Relaxed structures: CoNi3Se4

Biaxial strain was applied to CoNi3Se4 in the (110) plane. Positive strain is tensile. Indices refer to the conventional cell of the ordered crystal (P-43m). The atoms and the rest of the lattice relaxed, so that the only stress is the imposed one.

CoNi3Se4 (P-43m), spin-polarized, relaxed in LDA (our DFT code):
{"group": "P-43m", "cell": {"a": 5.134}, "sites": [["Co", "1b", 0.5, 0.5, 0.5], ["Ni", "3c", 0, 0.5, 0.5], ["Se", "4e", 0.239, 0.239, 0.239]]}

CoNi3Se4 (P-43m), spin-polarized, relaxed in r2SCAN (our DFT code):
{"group": "P-43m", "cell": {"a": 5.302}, "sites": [["Co", "1b", 0.5, 0.5, 0.5], ["Ni", "3c", 0, 0.5, 0.5], ["Se", "4e", 0.2464, 0.2464, 0.2464]]}

CoNi3Se4 (P-43m), -0.5% biaxial strain in the (110) plane, spin-polarized, relaxed in PBEsol (VASP) (doubtful: differences from other cells or methods may come from unequal k-meshes, smearings or other settings):
{"group": "Cmm2", "cell": {"a": 7.335, "b": 7.406, "c": 5.187}, "sites": [["Co", "2b", 0, 0.5, 0.4995], ["Ni", "2b", 0, 0.5, 0.9995], ["Ni", "4c", 0.25, 0.25, 0.5014], ["Se", "4d", 0.2396, 0, 0.7587], ["Se", "4e", 0, 0.2423, 0.2404]]}

CoNi3Se4 (P-43m), -0.5% biaxial strain in the (110) plane, spin-polarized, relaxed in LDA (our DFT code):
{"group": "Cmm2", "cell": {"a": 7.224, "b": 7.296, "c": 5.108}, "sites": [["Co", "2b", 0, 0.5, 0.4996], ["Ni", "2b", 0, 0.5, 0.9994], ["Ni", "4c", 0.25, 0.25, 0.5015], ["Se", "4d", 0.237, 0, 0.7612], ["Se", "4e", 0, 0.2398, 0.2379]]}

CoNi3Se4 (P-43m), -0.5% biaxial strain in the (110) plane, spin-polarized, relaxed in r2SCAN (our DFT code):
{"group": "Cmm2", "cell": {"a": 7.461, "b": 7.533, "c": 5.276}, "sites": [["Co", "2b", 0, 0.5, 0.4995], ["Ni", "2b", 0, 0.5, 0.9996], ["Ni", "4c", 0.25, 0.25, 0.5014], ["Se", "4d", 0.2447, 0, 0.7537], ["Se", "4e", 0, 0.2472, 0.2454]]}

CoNi3Se4 (P-43m), -1% biaxial strain in the (110) plane, spin-polarized, relaxed in PBEsol (VASP) (doubtful: differences from other cells or methods may come from unequal k-meshes, smearings or other settings):
{"group": "Cmm2", "cell": {"a": 7.298, "b": 7.441, "c": 5.161}, "sites": [["Co", "2b", 0, 0.5, 0.4991], ["Ni", "2b", 0, 0.5, 0.9989], ["Ni", "4c", 0.25, 0.25, 0.5029], ["Se", "4d", 0.2376, 0, 0.7589], ["Se", "4e", 0, 0.243, 0.2392]]}

CoNi3Se4 (P-43m), -1% biaxial strain in the (110) plane, spin-polarized, relaxed in LDA (our DFT code):
{"group": "Cmm2", "cell": {"a": 7.188, "b": 7.331, "c": 5.083}, "sites": [["Co", "2b", 0, 0.5, 0.4992], ["Ni", "2b", 0, 0.5, 0.9989], ["Ni", "4c", 0.25, 0.25, 0.5029], ["Se", "4d", 0.2351, 0, 0.7614], ["Se", "4e", 0, 0.2406, 0.2367]]}

CoNi3Se4 (P-43m), -1% biaxial strain in the (110) plane, spin-polarized, relaxed in r2SCAN (our DFT code):
{"group": "Cmm2", "cell": {"a": 7.424, "b": 7.568, "c": 5.249}, "sites": [["Co", "2b", 0, 0.5, 0.499], ["Ni", "2b", 0, 0.5, 0.9993], ["Ni", "4c", 0.25, 0.25, 0.5028], ["Se", "4d", 0.243, 0, 0.7538], ["Se", "4e", 0, 0.2479, 0.2443]]}

CoNi3Se4 (P-43m), -1.5% biaxial strain in the (110) plane, spin-polarized, relaxed in PBEsol (VASP) (doubtful: differences from other cells or methods may come from unequal k-meshes, smearings or other settings):
{"group": "Cmm2", "cell": {"a": 7.261, "b": 7.476, "c": 5.135}, "sites": [["Co", "2b", 0, 0.5, 0.4986], ["Ni", "2b", 0, 0.5, 0.9983], ["Ni", "4c", 0.25, 0.25, 0.5045], ["Se", "4d", 0.2356, 0, 0.7591], ["Se", "4e", 0, 0.2438, 0.238]]}

CoNi3Se4 (P-43m), -1.5% biaxial strain in the (110) plane, spin-polarized, relaxed in LDA (our DFT code):
{"group": "Cmm2", "cell": {"a": 7.152, "b": 7.366, "c": 5.057}, "sites": [["Co", "2b", 0, 0.5, 0.4987], ["Ni", "2b", 0, 0.5, 0.9983], ["Ni", "4c", 0.25, 0.25, 0.5045], ["Se", "4d", 0.2331, 0, 0.7615], ["Se", "4e", 0, 0.2414, 0.2355]]}

CoNi3Se4 (P-43m), -1.5% biaxial strain in the (110) plane, spin-polarized, relaxed in r2SCAN (our DFT code):
{"group": "Cmm2", "cell": {"a": 7.386, "b": 7.604, "c": 5.223}, "sites": [["Co", "2b", 0, 0.5, 0.4985], ["Ni", "2b", 0, 0.5, 0.9988], ["Ni", "4c", 0.25, 0.25, 0.5043], ["Se", "4d", 0.2413, 0, 0.7538], ["Se", "4e", 0, 0.2487, 0.2433]]}

CoNi3Se4 (P-43m), -1.5% biaxial strain in the (110) plane, other dimensions held, spin-polarized, relaxed in PBEsol (VASP) (doubtful: differences from other cells or methods may come from unequal k-meshes, smearings or other settings):
{"group": "Cmm2", "cell": {"a": 7.261, "b": 7.372, "c": 5.135}, "sites": [["Co", "2b", 0, 0.5, 0.4992], ["Ni", "2b", 0, 0.5, 0.9991], ["Ni", "4c", 0.25, 0.25, 0.5023], ["Se", "4d", 0.2358, 0, 0.7615], ["Se", "4e", 0, 0.2401, 0.237]]}

CoNi3Se4 (P-43m), -1.5% biaxial strain in the (110) plane, other dimensions held, spin-polarized, relaxed in LDA (our DFT code):
{"group": "Cmm2", "cell": {"a": 7.152, "b": 7.261, "c": 5.057}, "sites": [["Co", "2b", 0, 0.5, 0.4993], ["Ni", "2b", 0, 0.5, 0.9992], ["Ni", "4c", 0.25, 0.25, 0.5023], ["Se", "4d", 0.2333, 0, 0.764], ["Se", "4e", 0, 0.2375, 0.2345]]}

CoNi3Se4 (P-43m), -1.5% biaxial strain in the (110) plane, other dimensions held, spin-polarized, relaxed in r2SCAN (our DFT code):
{"group": "Cmm2", "cell": {"a": 7.386, "b": 7.499, "c": 5.223}, "sites": [["Co", "2b", 0, 0.5, 0.4992], ["Ni", "2b", 0, 0.5, 0.9994], ["Ni", "4c", 0.25, 0.25, 0.5022], ["Se", "4d", 0.2417, 0, 0.7558], ["Se", "4e", 0, 0.2455, 0.2427]]}
